Relaxed structures: UPdCu4

One point defect at a time was put into UPdCu4: Cu vacancy; U vacancy. The perfect cell has 24 atoms. In each cell the atoms and the lattice relaxed.

A neutral U vacancy in UPdCu4 (F-43m), 24-atom cell, spin-polarized, relaxed in PBEsol:
{"group": "P-43m", "cell": {"a": 6.888}, "sites": [["Cu", "4e", 0.3744, 0.3744, 0.3744], ["Cu", "12i", 0.1201, 0.1201, 0.3677], ["Pd", "4e", 0.2604, 0.2604, 0.7396], ["U", "3c", 0, 0.5, 0.5]]}

A neutral U vacancy in UPdCu4 (F-43m), 24-atom cell, spin-polarized, relaxed in r2SCAN (doubtful):
{"group": "P-43m", "cell": {"a": 6.985}, "sites": [["Cu", "4e", 0.3744, 0.3744, 0.3744], ["Cu", "12i", 0.1193, 0.1193, 0.3663], ["Pd", "4e", 0.2569, 0.2569, 0.7431], ["U", "3c", 0, 0.5, 0.5]]}
